Crystal record: MgNi3Zn3O8 (R-3m)

The starting structure is that of Mg3Ni3MnO8 (R-3m), with Mg replaced by Zn, and Mn replaced by Mg.

VASP relaxed the atoms and the lattice in PBE+U, with PBE PAW potentials (O, Mg, Ni_pv, Zn), a 520 eV cutoff, Gaussian smearing of 0.05 eV, U = 6.2 eV on Ni d and 5×5×5 k-points along the computed cell's own vectors. r2SCAN was run once at that geometry, with no U, from the same starting spins. The spins are collinear and spin–orbit coupling is left out, so no moment has an orbital part. An atom's moment is the part within a sphere round it, so the atoms' moments needn't add up to the cell's. In a test, such moments on V to Ni lay typically 0.2 to 0.4 μB from measured ordered moments. In a test, a search of spin orders like the one below ended with antiparallel spins for three in four known antiferromagnets, and with parallel ones for seven in eight ferromagnets.

Computing times, on virtual CPUs of a shared Intel Xeon server
Method | k-points | Work | Runs | Total CPU time
PBE+U (VASP) | 5×5×5 | 1 cell of 15 atoms, relaxed | 8 | 3.1 h
r2SCAN (VASP) | 5×5×5 | 1 cell of 15 atoms, fixed geometry | 1 | 37 min
A total includes any relaxation, mostly from another method's geometry, and further runs for band edges, spin states, other properties or references, whose cells and meshes can differ.

In a metal, r2SCAN tends to overstate moments. The PBE+U formation energy is against the pure elements, each relaxed by the same method but with no U on Ni. It includes the fitted corrections of Wang et al. (2021) that the Materials Project uses: −0.687 eV for each O and −2.541 eV for each Ni. In a test on known compounds, such values lay typically 0.05 eV per atom from measured enthalpies, and over 0.18 in one case of ten. It doesn't show whether the crystal is stable against other compounds.

The crystal is trigonal, R-3m (No. 166, hexagonal axes), with a = 5.978 Å, c = 14.519 Å. These and the sites are of the conventional cell, and the computed one has 15 atoms.

Element | Site | Position | Spin moment in PBE+U (μB) | Spin moment in r2SCAN (μB)
O | 6c | 0, 0, 0.2475 | 0.00 | 0.09
O | 18h | 0.1584, 0.3168, 0.0820 | −0.14 | −0.05
Mg | 3a | 0, 0, 0 | 0.00 | 0.00
Ni | 9d | 0, 1/2, 1/2 | 1.66 | 1.35
Zn | 9e | 0, 1/2, 0 | −0.02 | 0.01

Net spin moment of the 15-atom cell: PBE+U gives 4.00 μB, r2SCAN gives 4.00 μB
Formation energy: PBE+U gives −1.476 eV/atom
Volume: PBE+U gives 9.99 Å³ per atom

In PBE+U the state given has parallel spins, and no gap or one of under 0.1 eV. Its spins started with sizes of 3 μB on Ni. The crystal was first relaxed from a start with parallel spins, and one other pattern of signs was then tried at that geometry. The first state is the one given. The other had antiparallel spins that don't cancel, with a net moment of 1.30 μB for this cell, and lay 9 meV per atom of Ni above it. So small a difference leaves the true order open. The relaxation kept the symmetry of the atoms and their starting spins. Any distortions of under 0.02 Å were then averaged out.